Relaxed structures: MnNiTe2

In MnNiTe2, every Te atom was replaced by S or Se. Each began in the structure of MnNiTe2, and the atoms and the lattice relaxed within its symmetry.

MnNiSe2 (R3m), held on the lattice of MnNiTe2, spin-polarized, relaxed in rev-vdW-DF2 (VASP):
{"group": "R3m", "cell": {"a": 3.932, "c": 20.706}, "sites": [["Mn", "3a", 0, 0, 0.8677], ["Ni", "3a", 0, 0, 0.1307], ["Se", "3a", 0, 0, 0.2459], ["Se", "3a", 0, 0, 0.7557]]}
